Relaxed structures: W4Te5S3

In W4Te5S3, every W atom was replaced by Nb, Mo or Ta. Each began in the structure of W4Te5S3, and the atoms and the lattice relaxed within its symmetry.

Nb4Te5S3 (Cm), relaxed in rVV10:
{"group": "Cm", "cell": {"a": 27.567, "b": 3.577, "c": 6.191, "beta": 95.65}, "sites": [["Nb", "2a", 0.1292, 0.5, 0.2489], ["Nb", "2a", 0.1296, 0, 0.7339], ["Nb", "2a", 0.3662, 0.5, 0.2775], ["Nb", "2a", 0.3679, 0, 0.7374], ["S", "2a", 0.0767, 0, 0.3829], ["S", "2a", 0.1798, 0.5, 0.9313], ["S", "2a", 0.3146, 0.5, 0.5769], ["Te", "2a", 0.0579, 0.5, 0.878], ["Te", "2a", 0.2027, 0, 0.4401], ["Te", "2a", 0.2985, 0, 0.0566], ["Te", "2a", 0.4344, 0, 0.1196], ["Te", "2a", 0.4424, 0.5, 0.6169]]}

Ta4Te5S3 (Cm), relaxed in rVV10:
{"group": "Cm", "cell": {"a": 27.725, "b": 3.574, "c": 6.179, "beta": 95.87}, "sites": [["S", "2a", 0.0764, 0, 0.3837], ["S", "2a", 0.179, 0.5, 0.9351], ["S", "2a", 0.315, 0.5, 0.5749], ["Ta", "2a", 0.1289, 0.5, 0.2529], ["Ta", "2a", 0.1293, 0, 0.7344], ["Ta", "2a", 0.3668, 0.5, 0.2774], ["Ta", "2a", 0.3684, 0, 0.7329], ["Te", "2a", 0.0583, 0.5, 0.8789], ["Te", "2a", 0.2019, 0, 0.4426], ["Te", "2a", 0.2997, 0, 0.053], ["Te", "2a", 0.4338, 0, 0.1173], ["Te", "2a", 0.4423, 0.5, 0.617]]}
